Cubic RuNiZnGa from first principles

The starting structure is a calculated one from the Open Quantum Materials Database.

Our DFT code relaxed the cell in r2SCAN, with our DFT code's soft PAW datasets, plane waves to 500 eV, Gaussian smearing of 0.1 eV. A copy was also relaxed with the hybrid HSE06 (our DFT code).

Computing times, on virtual CPUs of a shared AMD EPYC server
Method | k-points | One run
r2SCAN (our DFT code) | 10×10×10 | 19 s on 1 CPU
LAK (VASP) | 10×10×10 | not given
HSE06 (our DFT code) | 8×8×8 | 47 s on 2 CPUs
HISS (our DFT code) | 8×8×8 | 48 s on 2 CPUs
PBEsol+DMFT (w2dynamics) | 18×18×18 | not given
One run is the wall time to compute the 4-atom cell from scratch, at fixed geometry with those k-points, plus any analysis of its bands, orbitals and charges, which differs between methods. DMFT's k-points and times are for primitive cells, which can have fewer atoms, and one run covers its bands and all the iterations of its loop.

The properties listed below are for a state with no moment on Ni. The plasma energy is the unscreened one, from the bands' slopes on the Fermi surface, which was sampled on a fine grid of its own, and not on the k-mesh. It is not the plasmon's energy, which is shifted by transitions between bands. Among metals that have been measured, Drude fits to optical data mostly come within 10% of such values for simple and noble metals. They are up to about 40% lower for transition metals and their compounds, and lower still for strongly correlated ones. The resistivity is only the part that phonons cause in a perfect, ordered crystal, by the Boltzmann equation with harmonic phonons and no thermal expansion. In tests, half of 74 compounds measured 1.1 to 2 times r2SCAN's value, or 1.2 to 2.1 times PBEsol's, in part from their defects. A quarter measured more, carbides often several times as much, and a few about a third less than was computed. HSE06 tends to make a metal's bands too wide and its moments too large, so a GGA is often nearer to measurement.

data_RuNiZnGa
_symmetry_space_group_name_H-M 'F-43m'
_symmetry_Int_Tables_number 216
_cell_length_a 5.864
_cell_length_b 5.864
_cell_length_c 5.864
_cell_angle_alpha 90
_cell_angle_beta 90
_cell_angle_gamma 90
loop_
_atom_site_label
_atom_site_fract_x
_atom_site_fract_y
_atom_site_fract_z
Ni1 0 0 0
Zn1 0.25 0.25 0.25
Ga1 0.25 0.25 0.75
Ru1 0 0 0.5

At 0 K, r2SCAN finds no imaginary vibration in a supercell of 256 atoms.

Formation energy (eV/atom): r2SCAN gives −0.279, HSE06 gives −0.343
Volume per atom (Å³): r2SCAN gives 12.60, HSE06 gives 12.66
Resistivity from phonons at 300 K (mean over directions), in μΩ cm: r2SCAN gives 5.14
Drude plasma energy (mean over directions), in eV: r2SCAN gives 5.43

It has no band gap in r2SCAN, and the states at the Fermi level are mainly Ru d and Ni d. It has none in HSE06 or HISS either. VdW-DF2 in the program VASP disagrees on the volume per atom, giving 14.17 Å³. Dynamical mean-field theory (PBEsol+DMFT in w2dynamics; U = 8.5 eV and J = 0.93 eV on Ni d; U = 4.7 eV and J = 0.62 eV on Ru d) describes the paramagnet at 600 K. Such results depend on U and J. The paramagnet is a Fermi liquid. It has a mass enhancement of 1.3 and no large unscreened d moment.